Crystal record: Sc3Ru4Zn (R-3m)

Sc3Ru4Zn was modelled from Sc3Rh4Zn (R-3m) by replacing Rh by Ru.

GPAW relaxed the cell in PBEsol, with GPAW's PBE PAW data sets, plane waves to 650 eV, Gaussian smearing of 0.1 eV. That geometry also served for HLE17 (VASP). A copy was also relaxed with the machine-learned potential PET-OMat-S.

Computing times, on virtual CPUs of a shared AMD EPYC server
Method | k-points | One run
PBEsol (GPAW) | 9×9×9 | 18 min on 8 CPUs
HLE17 (VASP) | 9×9×9 | not given
PET-OMat-S | n/a | under 1 s on 1 CPU
One run is the wall time to compute the 8-atom cell from scratch, at fixed geometry with those k-points, plus any analysis of its bands, orbitals and charges, which differs between methods.

HLE17 is the meta-GGA TPSS with its exchange raised by a quarter and its correlation halved, for band gaps. The density of states is a broadened average over interpolated bands, and can be 20% or more from the value at the Fermi level itself.

The crystal is trigonal (R-3m). Its primitive cell in fractional coordinates:
a, b, c = 4.412, 4.412, 7.641 Å; α, β, γ = 90°, 106.78°, 120°
Sc 0 0 0
Sc 0.4948 0.2474 0.7423
Sc 0.5052 0.7526 0.2577
Zn 0 0.5 0.5
Ru 0.2537 0.1269 0.3806
Ru 0.7463 0.8731 0.6194
Ru 0.7539 0.377 0.1309
Ru 0.2461 0.623 0.8691

Property | PBEsol | PET-OMat-S | HLE17
Formation energy (eV/atom) | −0.333 | −0.330 | n/a
Volume per atom (Å³) | 15.18 | 15.82 | n/a
Bulk modulus (GPa) | n/a | 145 | n/a
Density of states at E_F (states/eV per atom) | 0.85 | n/a | 0.65

It has no band gap in PBEsol, and the states at the Fermi level are mainly Ru d.

At 0 K, PET-OMat-S finds no imaginary vibration in a supercell of 32 atoms.